Relaxed structures from a DFT study of interstitial Cr in Ga2O3 (C2/m)

They can include metastable forms and reference structures, such as a clean host or a free molecule. Learned potentials proposed many of the starting structures, and made any amorphous part.

A periodic cell (CrGa32O48, charge +2, net moment 2 μB), relaxed in DD-RSH-CAM:
81
Lattice="7.5168 1.5199 -5.6385 -6.1282 7.5993 -0.0024 4.7396 7.5993 5.6432" pbc="T T T"
O 3.386 6.054 -5.261
Ga 5.313 3.069 -4.703
Ga 5.282 6.051 -4.577
O 7.19 3.028 -4.264
O 1.063 7.602 -4.269
Ga 8.139 4.571 -3.971
Ga 2.02 6.064 -3.99
Ga 2.043 9.118 -3.96
O 4.851 1.506 -3.67
O 4.994 4.509 -3.422
O 4.914 7.539 -3.399
O 2.438 6.097 -2.203
O 8.549 7.612 -2.218
O 2.457 9.117 -2.165
O 2.437 12.138 -2.192
O 2.6 3.033 -2.128
Ga -1.031 9.106 -1.962
Ga 5.462 7.539 -1.674
Ga 5.474 10.65 -1.722
Ga 5.368 4.505 -1.631
Ga -0.752 6.108 -1.632
O 0.279 4.601 -1.377
O 6.372 12.183 -1.368
O 6.374 6.006 -1.329
O 0.127 7.745 -1.281
O 6.351 9.099 -1.308
O 0.124 10.475 -1.284
Ga 8.278 6.075 -1.071
Ga 2.183 7.583 -1.073
Ga 2.205 10.652 -1.056
Ga 2.157 1.519 -0.968
Ga 2.176 4.581 -1.032
Ga 8.268 9.091 -1.011
O 4.102 7.627 -0.353
O 10.202 9.099 -0.436
O 4.112 10.609 -0.366
O 4.059 13.644 -0.376
O 4.02 4.625 -0.341
O -2.091 6.035 -0.343
O -1.982 9.124 -0.333
O 8.157 7.53 0.326
Cr -0.068 9.13 0.279
O 1.998 3.049 0.39
O 1.996 6.182 0.37
O -4.118 7.614 0.388
O 1.85 9.13 0.369
O 8.154 10.676 0.351
O 2.011 12.074 0.392
Ga 4.387 9.127 0.784
Ga 3.931 15.155 0.933
Ga 3.9 6.084 1.018
Ga 3.894 12.183 1.037
Ga -2.323 7.534 1.14
Ga -2.339 10.712 1.157
O -0.325 4.58 1.366
O 5.8 6.105 1.433
O -0.43 7.631 1.368
O -0.441 10.637 1.351
O 5.794 12.102 1.427
O 6.045 9.102 1.465
Ga 0.605 6.142 1.642
Ga 6.943 7.52 1.726
Ga 6.936 10.683 1.733
Ga 0.6 12.11 1.659
O 3.515 4.65 2.24
O 3.534 7.781 2.205
O -2.645 9.124 2.209
Ga 2.186 9.136 2.187
O 3.535 10.483 2.225
O 3.608 13.689 2.21
O 1.097 12.131 3.425
O 1.056 9.122 3.524
O 1.23 15.213 3.502
Ga 4.093 7.608 4.013
Ga 4.077 10.673 4.041
Ga -2.098 12.187 3.989
O 5.043 9.141 4.28
O -1.084 13.692 4.256
Ga 0.742 10.668 4.639
Ga 0.822 13.652 4.597
O 2.694 10.646 5.274

A periodic cell (CrGa32O48, charge +5, net moment 1 μB), relaxed in HSE06:
81
Lattice="7.5168 1.5199 -5.6385 -6.1282 7.5993 -0.0024 4.7396 7.5993 5.6432" pbc="T T T"
O 3.426 6.074 -5.264
Ga 1.537 8.932 -5.134
Ga 5.207 3.049 -4.487
Ga 5.222 6.145 -4.461
O 7.468 3.078 -4.271
O 1.006 7.54 -4.138
Ga 2.091 6.089 -3.933
O 4.986 1.543 -3.352
O 4.951 4.567 -3.382
O 4.896 7.683 -3.404
Cr 2.944 10.663 -3.381
O 2.64 9.406 -2.348
O 2.648 11.908 -2.337
O 2.59 3.003 -2.203
O 2.528 6.058 -2.16
O 8.771 7.651 -2.087
Ga 5.428 7.615 -1.663
Ga 5.507 4.579 -1.639
Ga -0.655 6.005 -1.578
Ga -0.652 9.102 -1.588
Ga 5.454 10.671 -1.561
Ga 5.411 13.734 -1.603
O 6.471 6.117 -1.353
O 6.413 9.146 -1.361
O 0.32 10.639 -1.355
O 0.312 7.554 -1.332
O 6.402 12.196 -1.345
O 0.258 4.377 -1.217
Ga 2.273 1.504 -1.071
Ga 2.317 4.514 -1.096
Ga 8.28 9.16 -0.994
Ga 8.307 6.217 -0.88
Ga 2.145 7.439 -0.887
Ga 2.104 10.651 -0.771
O 4.053 7.601 -0.409
O 4.061 10.647 -0.352
O 4.138 4.537 -0.342
O -2.039 6.092 -0.324
O -1.993 9.108 -0.265
O 4.051 13.649 -0.33
O -1.811 3.018 -0.213
O 10.484 9.177 -0.192
O 2.002 9.06 0.32
O 2.013 2.966 0.379
O 2.023 5.973 0.409
O -4.148 7.737 0.412
O 8.194 7.677 0.45
O 8.169 10.645 0.373
O 1.998 12.219 0.356
Ga 0.17 3.282 0.502
Ga 3.952 9.096 0.943
Ga 3.94 6.031 1.042
Ga -2.113 7.553 1.012
Ga -2.119 10.695 1.029
Ga 3.958 12.177 1.044
Ga 3.849 15.144 1.262
O 5.83 6.083 1.43
O 5.811 9.123 1.392
O -0.254 10.597 1.441
O 5.835 12.155 1.438
O -0.388 4.636 1.529
O -0.257 7.592 1.49
Ga 6.79 7.613 1.703
Ga 0.758 9.093 1.748
Ga 6.804 10.633 1.686
Ga 0.684 12.156 1.711
Ga 0.744 6.051 1.784
O 3.487 7.593 2.084
O 3.46 10.611 2.078
O 3.642 4.557 2.248
O -2.71 9.143 2.264
O 3.554 13.587 2.311
O 1.283 9.137 3.527
O 1.188 12.118 3.479
O 1.183 15.187 3.456
Ga 3.896 7.647 3.793
Ga 3.873 10.556 3.788
O 4.975 9.111 4.266
O -1.128 13.813 4.423
Ga 0.908 13.654 4.54
Ga 0.752 10.653 4.649

A periodic cell (CrGa32O48, charge +2, net moment 4 μB), relaxed in HSE06:
81
Lattice="7.5168 1.5199 -5.6385 -6.1282 7.5993 -0.0024 4.7396 7.5993 5.6432" pbc="T T T"
O 3.44 6.174 -5.284
Ga 5.212 3.077 -4.601
Ga 5.282 6.135 -4.573
O 0.981 7.473 -4.356
O 7.079 3.087 -4.327
Ga 1.722 9.069 -4.12
Ga 8.118 4.572 -4.04
Ga 2.088 6.044 -4.008
O 4.942 1.504 -3.466
O 4.878 4.618 -3.462
O 5.014 7.695 -3.411
Cr 3.712 10.033 -2.806
O 2.156 9.072 -2.259
O 2.479 12.03 -2.26
O 2.558 3.041 -2.167
O 2.503 6.078 -2.227
O 8.73 7.537 -2.214
Ga 5.342 4.598 -1.7
Ga -0.733 6.051 -1.678
Ga -0.778 9.091 -1.689
Ga 5.483 7.597 -1.636
Ga 5.808 10.697 -1.484
O 0.266 4.547 -1.394
O 6.427 6.049 -1.391
O 0.208 7.576 -1.361
O 0.133 10.652 -1.398
O 6.54 9.063 -1.324
O 6.54 12.306 -1.296
Ga 8.336 6.026 -1.094
Ga 8.415 9.067 -1.063
Ga 2.167 1.566 -0.953
Ga 2.176 4.57 -1.046
Ga 2.121 7.549 -1.039
Ga 1.939 10.647 -0.926
O 4.118 10.484 -0.666
O 4.068 4.596 -0.352
O -2.084 6.132 -0.366
O 4.066 7.612 -0.418
O 10.225 9.101 -0.385
O 4.065 13.599 -0.394
O -2.059 9.116 -0.326
O 2.035 6.083 0.341
O 2.024 9.142 0.326
O 2.05 12.129 0.324
O 2.04 3.074 0.408
O 8.155 7.559 0.369
O 8.144 10.655 0.362
O -4.099 7.885 0.776
Ga 3.931 6.103 1.04
Ga -2.048 7.595 0.956
Ga 3.953 9.106 0.951
Ga -2.13 10.722 1.021
Ga 3.927 12.188 1.049
Ga 3.831 15.157 1.042
O -0.218 10.685 1.31
O 5.828 12.125 1.341
O -0.331 4.596 1.361
O 5.848 6.118 1.387
O -0.205 7.595 1.36
O 5.846 9.127 1.366
Ga 0.714 12.208 1.639
Ga 0.733 6.062 1.664
Ga 6.839 7.627 1.708
Ga 0.715 9.145 1.669
Ga 6.838 10.631 1.708
O 3.611 10.626 2.106
O 3.621 4.591 2.213
O 3.57 7.626 2.163
O 3.504 13.65 2.206
O -2.144 9.232 2.283
O 1.141 9.123 3.442
O 1.241 12.168 3.387
O 1.113 15.229 3.528
Ga 4.036 7.626 3.931
Ga 4.024 10.634 3.916
Ga -2.086 12.209 3.987
O 5.02 9.135 4.279
O -1.081 13.727 4.289
Ga 0.823 13.618 4.509
Ga 0.904 10.669 4.574
O 2.7 10.677 5.246

A periodic cell (CrGa32O48, charge +3, net moment 3 μB), relaxed in HSE06:
81
Lattice="7.5168 1.5199 -5.6385 -6.1282 7.5993 -0.0024 4.7396 7.5993 5.6432" pbc="T T T"
O 3.428 6.038 -5.27
Ga 5.328 3.01 -4.539
Ga 5.347 6.08 -4.524
O 7.404 3.188 -4.314
O 1.155 7.662 -4.272
Ga 2.17 9.163 -3.971
Ga 2.072 6.124 -3.943
Ga 8.605 4.56 -3.652
O 5.055 1.524 -3.412
O 5.036 4.548 -3.439
O 5.045 7.57 -3.407
O 2.685 3.011 -2.188
O 2.64 6.111 -2.221
O 8.701 7.589 -2.18
O 2.578 9.152 -2.183
O 2.722 12.163 -1.941
Ga 5.317 10.581 -1.706
Ga 5.489 4.548 -1.65
Ga -0.592 6.001 -1.612
Ga 5.51 7.606 -1.625
Ga -0.609 9.091 -1.638
O 6.243 12.157 -1.473
O 0.425 4.49 -1.361
O 6.477 6.067 -1.358
O 6.478 9.168 -1.406
O 0.349 10.635 -1.358
O 0.346 7.562 -1.338
Ga 2.343 1.423 -1.13
Ga 2.33 4.601 -1.117
Ga 2.254 7.606 -1.043
Ga 8.381 9.091 -1.004
Ga 8.344 6.117 -0.909
Ga 2.219 10.598 -0.905
Ga 7.888 12.132 -0.763
O -1.978 9.088 -0.352
O -1.847 3.013 -0.324
O 4.14 4.529 -0.349
O -1.978 5.966 -0.332
O 4.148 7.598 -0.347
O 10.265 9.184 -0.345
O 4.122 10.59 -0.305
O 4.119 13.731 -0.287
Cr 0.077 3.011 -0.238
O 1.996 3.017 0.34
O 2.091 6.096 0.352
O -4.02 7.528 0.351
O 8.206 7.616 0.404
O 2.06 9.096 0.406
O 8.156 10.645 0.384
O 2.063 12.153 0.463
Ga 4.006 9.064 1.041
Ga -2.141 10.617 0.996
Ga 4.003 12.174 1.043
Ga 3.923 6.085 1.069
Ga -2.171 7.563 1.052
Ga 3.987 15.188 1.109
O -0.114 4.4 1.321
O 5.926 12.161 1.312
O 5.83 6.041 1.42
O -0.274 7.541 1.422
O 5.893 9.072 1.396
O -0.291 10.595 1.399
Ga 0.68 9.063 1.636
Ga 0.772 6.035 1.663
Ga 6.851 7.548 1.683
Ga 0.663 12.129 1.66
Ga 6.793 10.607 1.754
O 3.463 4.517 2.167
O -2.649 9.116 2.157
O 3.704 10.621 2.157
O 3.617 7.602 2.254
O 3.689 13.646 2.255
O 1.246 9.26 3.449
O 1.261 15.082 3.429
Ga 2.6 10.609 3.503
O 1.241 11.958 3.466
Ga -2.202 12.214 3.937
Ga 4.149 7.622 4.016
O -1.046 13.625 4.229
O 5.174 9.116 4.302
Ga 0.855 13.646 4.647

A periodic cell (CrGa32O48, charge +2, net moment 4 μB), relaxed in DD-RSH-CAM:
81
Lattice="7.5168 1.5199 -5.6385 -6.1282 7.5993 -0.0024 4.7396 7.5993 5.6432" pbc="T T T"
O 3.442 6.167 -5.257
Ga 5.224 3.075 -4.611
Ga 5.288 6.144 -4.582
O 0.977 7.459 -4.356
O 7.096 3.074 -4.346
Ga 1.725 9.049 -4.16
Ga 8.098 4.575 -4.052
Ga 2.076 6.034 -3.999
O 4.994 1.501 -3.47
O 4.938 4.62 -3.462
O 5.024 7.738 -3.411
Cr 3.639 10.129 -2.874
O 2.172 9.074 -2.288
O 2.511 11.955 -2.283
O 2.525 3.038 -2.157
O 2.474 6.07 -2.219
O 8.687 7.543 -2.2
Ga 5.353 4.591 -1.693
Ga -0.729 6.044 -1.692
Ga -0.761 9.087 -1.69
Ga 5.495 7.602 -1.64
Ga 5.767 10.698 -1.474
O 0.26 4.544 -1.372
O 6.435 6.047 -1.407
O 0.211 7.57 -1.36
O 0.139 10.647 -1.384
O 6.523 9.079 -1.316
O 6.522 12.295 -1.296
Ga 8.332 6.041 -1.061
Ga 2.127 7.551 -1.05
Ga 2.155 1.549 -0.969
Ga 2.168 4.564 -1.037
Ga 8.398 9.086 -1.045
Ga 1.934 10.645 -0.901
O 4.14 10.559 -0.533
O 4.065 4.585 -0.362
O -2.062 6.128 -0.359
O 4.071 7.622 -0.431
O 10.213 9.105 -0.392
O 4.055 13.601 -0.414
O -2.049 9.109 -0.323
O 2.047 6.077 0.347
O 2.029 9.143 0.319
O 2.033 12.139 0.322
O 2.039 3.04 0.421
O 8.161 7.561 0.38
O 8.153 10.652 0.382
O -4.139 7.75 0.594
Ga -2.01 7.595 0.943
Ga 3.94 6.101 1.026
Ga 3.963 9.113 0.966
Ga -2.112 10.721 1.012
Ga 3.945 12.145 1.009
Ga 3.836 15.142 1.039
O -0.204 10.686 1.324
O 5.84 12.116 1.349
O -0.324 4.606 1.377
O 5.853 6.115 1.358
O -0.182 7.607 1.364
O 5.855 9.121 1.369
Ga 0.746 6.07 1.667
Ga 6.831 7.618 1.706
Ga 0.73 9.153 1.681
Ga 6.835 10.623 1.712
Ga 0.715 12.217 1.672
O 3.608 10.623 2.126
O 3.659 4.589 2.203
O 3.594 7.621 2.151
O 3.546 13.622 2.185
O -2.172 9.223 2.275
O 1.177 12.214 3.431
O 1.114 9.139 3.458
O 1.105 15.232 3.51
Ga 4.024 7.63 3.927
Ga 4.018 10.638 3.926
Ga -2.077 12.213 3.983
O 5.001 9.136 4.267
O -1.103 13.736 4.291
Ga 0.885 10.699 4.589
Ga 0.798 13.686 4.595
O 2.688 10.685 5.248

A periodic cell (CrGa32O48, charge +4, atomic moments summing to 1.8 μB), relaxed in r2SCAN:
81
Lattice="7.5168 1.5199 -5.6385 -6.1282 7.5993 -0.0024 4.7396 7.5993 5.6432" pbc="T T T"
O 3.438 6.023 -5.273
Ga 5.293 2.945 -4.637
Ga 5.304 6.112 -4.623
O 7.328 3.166 -4.378
O 1.184 7.704 -4.274
Ga 2.249 9.211 -3.969
Ga 2.086 6.152 -3.933
O 5.029 1.507 -3.439
O 5.247 4.528 -3.429
O 5.007 7.557 -3.438
Ga 7.301 4.534 -3.066
O 2.804 3.07 -2.26
O 2.674 6.07 -2.206
O 8.709 7.527 -2.177
O 2.595 9.154 -2.175
O 2.651 12.145 -2.046
Ga 5.51 7.556 -1.669
Ga -0.573 9.087 -1.677
Ga 5.34 10.543 -1.711
Ga -0.609 6.013 -1.628
Ga 5.256 4.51 -1.536
O 6.482 5.946 -1.507
O 0.377 10.711 -1.528
O 6.227 12.142 -1.479
O 0.376 7.547 -1.371
O 6.483 9.113 -1.401
O 0.372 4.433 -1.275
Ga 2.458 1.501 -1.136
Ga 2.319 4.568 -1.075
Ga 8.374 9.053 -1.056
Ga 2.276 7.596 -1.038
Ga 8.401 6.068 -0.894
Ga 2.288 10.605 -0.902
Ga 7.889 12.14 -0.816
O -1.994 5.979 -0.379
O 4.172 7.58 -0.352
O -1.897 9.078 -0.361
O 10.258 9.155 -0.398
O -1.795 2.993 -0.339
O 4.154 10.596 -0.303
O 4.145 13.705 -0.267
Cr 0.174 2.979 -0.204
O 4.074 4.54 -0.23
O 2.036 2.984 0.175
O 2.085 6.088 0.343
O -3.999 7.56 0.321
O 8.221 7.597 0.376
O 2.058 9.101 0.387
O 8.173 10.657 0.353
O 2.075 12.136 0.468
Ga -2.131 7.561 1.03
Ga 4.024 9.075 1.02
Ga 3.926 6.101 1.103
Ga -2.304 10.614 1.128
Ga 4.026 12.155 1.052
Ga 4.008 15.173 1.106
O -0.197 4.379 1.265
O -0.344 10.586 1.338
O 5.932 12.183 1.344
O 5.851 6.056 1.365
O -0.247 7.469 1.416
O 5.901 9.085 1.414
Ga 0.637 9.048 1.597
Ga 0.631 12.105 1.645
Ga 0.812 5.952 1.671
Ga 6.878 7.559 1.663
Ga 6.822 10.622 1.715
O 3.494 4.577 2.205
O 3.612 7.634 2.246
O -2.605 9.044 2.16
O 3.756 10.611 2.172
O 3.686 13.632 2.252
O 1.224 9.239 3.419
O 1.26 15.135 3.418
Ga 2.594 10.586 3.483
O 1.23 11.954 3.458
Ga 4.146 7.627 3.995
Ga -2.186 12.219 3.956
O -1.031 13.649 4.225
O 5.168 9.173 4.359
Ga 0.849 13.694 4.622

A periodic cell (CrGa32O48, charge +3, net moment 3 μB), relaxed in DD-RSH-CAM:
81
Lattice="7.5168 1.5199 -5.6385 -6.1282 7.5993 -0.0024 4.7396 7.5993 5.6432" pbc="T T T"
O 3.492 6.101 -5.272
Ga 5.372 3.02 -4.64
Ga 5.322 6.089 -4.572
O 7.23 3 -4.248
O 1.125 7.543 -4.231
Ga 8.176 4.531 -3.982
Ga 2.155 6.036 -3.981
Ga 2.063 9.069 -4.012
O 4.927 1.511 -3.477
O 4.91 4.526 -3.47
O 5.047 7.607 -3.394
O 2.535 6.061 -2.181
O 8.746 7.484 -2.206
O 2.619 9.265 -2.197
Ga 3.966 10.607 -2.154
O 2.616 11.949 -2.176
O 2.684 3.042 -1.943
Ga 5.328 4.612 -1.693
Ga -0.795 9.062 -1.699
Ga -0.613 6.081 -1.626
Ga 5.546 7.621 -1.628
O 6.471 6.027 -1.399
O 0.348 7.643 -1.397
O 0.11 10.637 -1.443
O 0.34 4.543 -1.347
O 6.574 9.101 -1.318
O 6.562 12.106 -1.337
Ga 8.475 9.021 -1.123
Ga 8.37 6.051 -0.983
Ga 2.248 7.564 -1.004
Ga 2.214 1.477 -0.906
Ga 2.21 4.592 -0.905
Ga 1.764 10.614 -0.76
O -1.985 6.085 -0.36
O 4.128 7.668 -0.366
O 10.27 9.091 -0.358
O 4.11 4.609 -0.298
O -2.015 9.068 -0.321
O 4.286 10.608 -0.344
O 4.145 13.558 -0.342
Cr 6.208 10.61 -0.244
O 2.085 6.095 0.409
O 8.249 7.52 0.375
O -4.068 7.579 0.403
O 2.032 9.132 0.388
O 8.121 10.617 0.372
O 2.04 12.112 0.378
O 2.068 3.038 0.471
Ga -2.118 7.549 1.028
Ga -2.127 10.65 1.037
Ga 3.992 6.063 1.103
Ga 3.939 9.088 1.09
Ga 3.959 12.16 1.106
Ga 3.967 15.164 1.059
O 6.015 9.264 1.315
O -0.206 10.638 1.322
O 6.015 11.998 1.316
O -0.288 4.526 1.412
O 5.897 6.137 1.359
O -0.231 7.557 1.392
Ga 0.721 6.033 1.679
Ga 6.901 7.637 1.667
Ga 0.675 12.199 1.698
Ga 0.663 9.089 1.751
Ga 7.172 10.634 1.994
O -2.441 9.098 2.143
O 3.704 7.603 2.219
O 3.683 10.626 2.192
O 3.703 13.646 2.23
O 3.723 4.526 2.25
O 1.217 12.198 3.424
O 1.261 9.092 3.46
O 1.149 15.233 3.455
Ga 4.131 7.574 4.003
Ga 4.098 10.626 3.99
Ga -1.975 12.083 4.027
O 5.078 9.117 4.294
O -1.051 13.646 4.307
Ga 0.942 10.688 4.528
Ga 0.858 13.689 4.604
O 2.74 10.607 5.279
